Hexagonal KYAg10 from first principles

KYAg10 was derived from KYCu10 (P6/mmm; itself made from SrAg5 by substitution) by replacing Cu by Ag.

We optimised the atoms and lattice with plane-wave PBEsol in VASP, keeping the symmetry. For comparison we relaxed it with the machine-learned potential PET-OMAD-S.

Computing times, on virtual CPUs of a shared server
Method | k-points | One run
PBEsol (VASP) | 7×7×4 | 3.7 min on 2 CPUs
PET-OMAD-S | n/a | under 1 s on 1 CPU
One run is the wall time to compute the 12-atom cell from scratch, at fixed geometry with those k-points, plus any analysis of its bands, orbitals and charges, which differs between methods.

The density of states is a broadened average over interpolated bands, and can be 20% or more from the value at the Fermi level itself.

The crystal is hexagonal (P6/mmm). Its primitive cell in POSCAR format:
KYAg10
1.0
5.5269 0 0
-2.7634 4.7864 0
0 0 9.1634
K Ag Y
1 10 1
Direct
0 0 0
0.6667 0.3333 0
0.5 0 0.2525
0.5 0.5 0.2525
0 0.5 0.2525
0.3333 0.6667 0
0.6667 0.3333 0.5
0.5 0 0.7475
0.5 0.5 0.7475
0 0.5 0.7475
0.3333 0.6667 0.5
0 0 0.5

At 0 K, PET-OMAD-S finds no imaginary vibration in a supercell of 48 atoms.

Property | PBEsol | PET-OMAD-S
Formation energy (eV/atom) | −0.022 | −0.021
Volume per atom (Å³) | 20.20 | 20.20
Bulk modulus (GPa) | n/a | 79
Density of states within 0.4 eV of E_F (states/eV per atom) | 0.41 | n/a

It has no band gap in PBEsol, and the states at the Fermi level are mainly Ag p and Ag d.